Relaxed structures: TaTiRu2

Biaxial strain was applied to TaTiRu2 in the (100) plane. Positive strain is tensile. The atoms and the rest of the lattice relaxed, so that the only stress is the imposed one.

TaTiRu2 (P4/mmm), -3% biaxial strain in the (100) plane, relaxed in PBEsol (VASP):
{"group": "Pmmm", "cell": {"a": 2.981, "b": 3.212, "c": 6.067}, "sites": [["Ru", "2t", 0.5, 0.5, 0.257], ["Ta", "1a", 0, 0, 0], ["Ti", "1c", 0, 0, 0.5]]}

TaTiRu2 (P4/mmm), -1.5% biaxial strain in the (100) plane, relaxed in PBEsol (VASP):
{"group": "Pmmm", "cell": {"a": 3.027, "b": 3.134, "c": 6.16}, "sites": [["Ru", "2t", 0.5, 0.5, 0.2584], ["Ta", "1a", 0, 0, 0], ["Ti", "1c", 0, 0, 0.5]]}

TaTiRu2 (P4/mmm), +1.5% biaxial strain in the (100) plane, relaxed in PBEsol (VASP):
{"group": "Pmmm", "cell": {"a": 3.031, "b": 3.119, "c": 6.348}, "sites": [["Ru", "2t", 0.5, 0.5, 0.2596], ["Ta", "1a", 0, 0, 0], ["Ti", "1c", 0, 0, 0.5]]}

TaTiRu2 (P4/mmm), +3% biaxial strain in the (100) plane, relaxed in PBEsol (VASP):
{"group": "Pmmm", "cell": {"a": 2.997, "b": 3.165, "c": 6.442}, "sites": [["Ru", "2t", 0.5, 0.5, 0.2596], ["Ta", "1a", 0, 0, 0], ["Ti", "1c", 0, 0, 0.5]]}

TaTiRu2 (P4/mmm), +3% biaxial strain in the (100) plane, other dimensions held, relaxed in PBEsol (VASP):
{"group": "Pmmm", "cell": {"a": 3.073, "b": 3.165, "c": 6.442}, "sites": [["Ru", "2t", 0.5, 0.5, 0.2576], ["Ta", "1a", 0, 0, 0], ["Ti", "1c", 0, 0, 0.5]]}
